Relaxed structures: Cu2ZnSnSe4

A uniaxial stress strained Cu2ZnSnSe4 along [001]. Positive strain is tensile. The atoms and the rest of the lattice relaxed, so that the only stress is the imposed one.

Cu2ZnSnSe4 (I-4), -1.5% uniaxial strain along [001], relaxed in PBE (VASP):
{"group": "I-4", "cell": {"a": 5.803, "c": 11.355}, "sites": [["Cu", "2a", 0, 0, 0], ["Cu", "2c", 0, 0.5, 0.25], ["Se", "8g", 0.2318, 0.7593, 0.1303], ["Sn", "2b", 0, 0, 0.5], ["Zn", "2d", 0, 0.5, 0.75]]}

Cu2ZnSnSe4 (I-4), -3% uniaxial strain along [001], relaxed in PBE (VASP):
{"group": "I-4", "cell": {"a": 5.837, "c": 11.182}, "sites": [["Cu", "2a", 0, 0, 0], ["Cu", "2c", 0, 0.5, 0.25], ["Se", "8g", 0.2322, 0.7592, 0.1306], ["Sn", "2b", 0, 0, 0.5], ["Zn", "2d", 0, 0.5, 0.75]]}

Cu2ZnSnSe4 (I-4), -4.5% uniaxial strain along [001], relaxed in PBE (VASP):
{"group": "I-4", "cell": {"a": 5.871, "c": 11.009}, "sites": [["Cu", "2a", 0, 0, 0], ["Cu", "2c", 0, 0.5, 0.25], ["Se", "8g", 0.2325, 0.7591, 0.1308], ["Sn", "2b", 0, 0, 0.5], ["Zn", "2d", 0, 0.5, 0.75]]}

Cu2ZnSnSe4 (I-4), -4.5% uniaxial strain along [001], other dimensions held, relaxed in PBE (VASP):
{"group": "I-4", "cell": {"a": 5.771, "c": 11.009}, "sites": [["Cu", "2a", 0, 0, 0], ["Cu", "2c", 0, 0.5, 0.25], ["Se", "8g", 0.2314, 0.76, 0.1309], ["Sn", "2b", 0, 0, 0.5], ["Zn", "2d", 0, 0.5, 0.75]]}
